Relaxed structures: Cs3CuO

A uniaxial stress strained Cs3CuO along [1-100]. Positive strain is tensile. Indices refer to the conventional cell of the ordered crystal (P63/mmc). The atoms and the rest of the lattice relaxed, so that the only stress is the imposed one.

Cs3CuO (P63/mmc), -1% uniaxial strain along [1-100], relaxed in PBEsol (Quantum ESPRESSO) (doubtful):
{"group": "Cmcm", "cell": {"a": 7.795, "b": 13.345, "c": 6.989}, "sites": [["Cs", "4c", 0, 0.1599, 0.75], ["Cs", "8g", 0.2382, 0.0799, 0.25], ["Cu", "4c", 0, 0.3339, 0.25], ["O", "4a", 0, 0, 0]]}

Cs3CuO (P63/mmc), -0.5% uniaxial strain along [1-100], relaxed in PBEsol (Quantum ESPRESSO) (doubtful):
{"group": "Cmcm", "cell": {"a": 7.779, "b": 13.413, "c": 6.984}, "sites": [["Cs", "4c", 0, 0.1594, 0.75], ["Cs", "8g", 0.2385, 0.0796, 0.25], ["Cu", "4c", 0, 0.3334, 0.25], ["O", "4a", 0, 0, 0]]}

Cs3CuO (P63/mmc), +0.5% uniaxial strain along [1-100], relaxed in PBEsol (Quantum ESPRESSO) (doubtful):
{"group": "Cmcm", "cell": {"a": 7.759, "b": 13.547, "c": 6.981}, "sites": [["Cs", "4c", 0, 0.1583, 0.25], ["Cs", "8g", 0.2387, 0.0792, 0.75], ["Cu", "4c", 0, 0.333, 0.75], ["O", "4a", 0, 0, 0]]}

Cs3CuO (P63/mmc), +1% uniaxial strain along [1-100], relaxed in PBEsol (Quantum ESPRESSO) (doubtful):
{"group": "Cmcm", "cell": {"a": 7.736, "b": 13.615, "c": 6.972}, "sites": [["Cs", "4c", 0, 0.1578, 0.25], ["Cs", "8g", 0.2392, 0.079, 0.75], ["Cu", "4c", 0, 0.3327, 0.75], ["O", "4a", 0, 0, 0]]}

Cs3CuO (P63/mmc), +1% uniaxial strain along [1-100], other dimensions held, relaxed in PBEsol (Quantum ESPRESSO) (doubtful):
{"group": "Cmcm", "cell": {"a": 7.783, "b": 13.615, "c": 6.991}, "sites": [["Cs", "4c", 0, 0.1578, 0.25], ["Cs", "8g", 0.2381, 0.0789, 0.75], ["Cu", "4c", 0, 0.3329, 0.75], ["O", "4a", 0, 0, 0]]}
